Relaxed structures: Zr2RuPt3Si4

One point defect at a time was put into Zr2RuPt3Si4: Ru-on-Pt antisite (4-fold site); Pt vacancy (5-fold site). The perfect cell has 30 atoms. Its lattice was held, and the atoms relaxed.

Zr2RuPt3Si4 (P-4m2), relaxed in r2SCAN+D3(BJ)-ATM:
{"group": "P-4m2", "cell": {"a": 3.902, "c": 10.412}, "sites": [["Pt", "1b", 0.5, 0.5, 0], ["Pt", "2g", 0, 0.5, 0.3619], ["Ru", "1a", 0, 0, 0], ["Si", "1c", 0.5, 0.5, 0.5], ["Si", "1d", 0, 0, 0.5], ["Si", "2g", 0, 0.5, 0.1355], ["Zr", "2g", 0, 0.5, 0.777]]}

A neutral Ru-on-Pt antisite (4-fold site) in Zr2RuPt3Si4 (P-4m2), 30-atom cell, relaxed in r2SCAN:
{"group": "C222", "cell": {"a": 5.535, "b": 16.606, "c": 10.434}, "sites": [["Pt", "4g", 0, 0.1659, 0], ["Pt", "4k", 0.25, 0.25, 0.3614], ["Pt", "8l", 0.2496, 0.0837, 0.6383], ["Ru", "2a", 0, 0, 0], ["Ru", "2b", 0, 0.5, 0], ["Ru", "4g", 0, 0.332, 0], ["Si", "2c", 0, 0.5, 0.5], ["Si", "2d", 0, 0, 0.5], ["Si", "4h", 0, 0.1669, 0.5], ["Si", "4h", 0, 0.3331, 0.5], ["Si", "4k", 0.25, 0.25, 0.1348], ["Si", "8l", 0.244, 0.4184, 0.8676], ["Zr", "4k", 0.25, 0.25, 0.7792], ["Zr", "8l", 0.2476, 0.4189, 0.2201]]}

A neutral Ru-on-Pt antisite (4-fold site) in Zr2RuPt3Si4 (P-4m2), 30-atom cell, relaxed in PBEsol:
{"group": "C222", "cell": {"a": 5.502, "b": 16.507, "c": 10.422}, "sites": [["Pt", "4g", 0, 0.1658, 0], ["Pt", "4k", 0.25, 0.25, 0.3605], ["Pt", "8l", 0.2497, 0.0837, 0.6391], ["Ru", "2a", 0, 0, 0], ["Ru", "2b", 0, 0.5, 0], ["Ru", "4g", 0, 0.3324, 0], ["Si", "2c", 0, 0.5, 0.5], ["Si", "2d", 0, 0, 0.5], ["Si", "4h", 0, 0.1669, 0.5], ["Si", "4h", 0, 0.3332, 0.5], ["Si", "4k", 0.25, 0.25, 0.135], ["Si", "8l", 0.2441, 0.4185, 0.8667], ["Zr", "4k", 0.25, 0.25, 0.7789], ["Zr", "8l", 0.2489, 0.4183, 0.2217]]}

A neutral Ru-on-Pt antisite (4-fold site) in Zr2RuPt3Si4 (P-4m2), 30-atom cell, relaxed in r2SCAN+D3(BJ)-ATM:
{"group": "C222", "cell": {"a": 5.518, "b": 16.555, "c": 10.412}, "sites": [["Pt", "4g", 0, 0.1658, 0], ["Pt", "4k", 0.25, 0.25, 0.3611], ["Pt", "8l", 0.2496, 0.0838, 0.6384], ["Ru", "2a", 0, 0, 0], ["Ru", "2b", 0, 0.5, 0], ["Ru", "4g", 0, 0.3322, 0], ["Si", "2c", 0, 0.5, 0.5], ["Si", "2d", 0, 0, 0.5], ["Si", "4h", 0, 0.167, 0.5], ["Si", "4h", 0, 0.3331, 0.5], ["Si", "4k", 0.25, 0.25, 0.1348], ["Si", "8l", 0.2441, 0.4185, 0.8673], ["Zr", "4k", 0.25, 0.25, 0.779], ["Zr", "8l", 0.248, 0.4189, 0.2209]]}

A neutral Pt vacancy (5-fold site) in Zr2RuPt3Si4 (P-4m2), 30-atom cell, relaxed in r2SCAN:
29
Lattice="3.914 3.914 0 -3.914 7.8281 0 0 0 10.4338" pbc="T T T"
Si -1.949 3.913 1.392
Si 1.957 3.914 1.422
Si -1.965 7.829 1.392
Zr 0.001 5.874 2.343
Zr -0.001 9.782 2.343
Zr 0 1.957 2.356
Pt -1.953 3.913 3.756
Pt 1.957 3.914 3.817
Pt -1.961 7.829 3.756
Si -1.957 5.871 5.215
Si 0 7.828 5.214
Si 0.032 0.178 5.34
Si 1.782 1.925 5.333
Si -0.032 3.736 5.34
Si 2.132 5.903 5.333
Pt 0.061 5.813 6.611
Pt -0.061 9.843 6.611
Zr -1.93 3.888 8.047
Zr -1.985 7.854 8.047
Zr 1.957 3.914 8.077
Si 0 1.957 8.922
Si -0.007 5.883 9.002
Si 0.007 9.773 9.002
Pt 1.948 1.96 10.418
Ru 0.008 3.909 10.405
Ru 3.906 3.919 10.405
Pt -1.957 5.871 10.413
Pt 1.966 5.868 10.418
Ru 0 7.828 10.415

A neutral Pt vacancy (5-fold site) in Zr2RuPt3Si4 (P-4m2), 30-atom cell, relaxed in PBEsol:
29
Lattice="3.8907 3.8907 0 -3.8907 7.7814 0 0 0 10.4217" pbc="T T T"
Si -1.934 3.885 1.392
Si 1.945 3.891 1.418
Si -1.957 7.787 1.392
Zr 0 5.839 2.339
Zr 0 9.724 2.339
Zr 0 1.945 2.359
Pt -1.931 3.88 3.749
Pt -1.96 7.792 3.749
Pt 1.945 3.891 3.804
Si -1.945 5.836 5.205
Si 0 7.781 5.203
Si 1.772 1.922 5.347
Si 2.119 5.86 5.347
Si 0.023 0.176 5.355
Si -0.023 3.715 5.355
Pt 0.052 5.787 6.617
Pt -0.052 9.775 6.617
Zr -1.924 3.871 8.03
Zr -1.967 7.801 8.03
Zr 1.945 3.891 8.053
Si 0 1.945 8.875
Si -0.006 5.847 8.992
Si 0.006 9.716 8.992
Pt 1.932 1.949 10.394
Ru 0.008 3.883 10.386
Ru 3.883 3.899 10.386
Pt -1.945 5.836 10.406
Pt 1.959 5.832 10.394
Ru 0 7.781 10.409

A neutral Pt vacancy (5-fold site) in Zr2RuPt3Si4 (P-4m2), 30-atom cell, relaxed in r2SCAN+D3(BJ)-ATM:
29
Lattice="3.9021 3.9021 0 -3.9021 7.8042 0 0 0 10.4117" pbc="T T T"
Si -1.942 3.901 1.389
Si 1.951 3.902 1.421
Si -1.96 7.805 1.389
Zr 0 5.858 2.339
Zr 0 9.75 2.339
Zr 0 1.951 2.354
Pt -1.943 3.899 3.746
Pt -1.959 7.808 3.746
Pt 1.951 3.902 3.811
Si -1.951 5.853 5.202
Si 0 7.804 5.201
Si 0.033 0.182 5.339
Si 1.772 1.918 5.332
Si -0.033 3.72 5.339
Si 2.13 5.886 5.332
Pt 0.06 5.797 6.598
Pt -0.06 9.812 6.598
Zr -1.921 3.875 8.021
Zr -1.981 7.832 8.021
Zr 1.951 3.902 8.056
Si 0 1.951 8.894
Si -0.007 5.867 8.981
Si 0.007 9.742 8.981
Pt 1.941 1.954 10.393
Ru 0.009 3.897 10.381
Ru 3.893 3.907 10.381
Pt 1.962 5.85 10.393
Pt -1.951 5.853 10.39
Ru 0 7.804 10.394
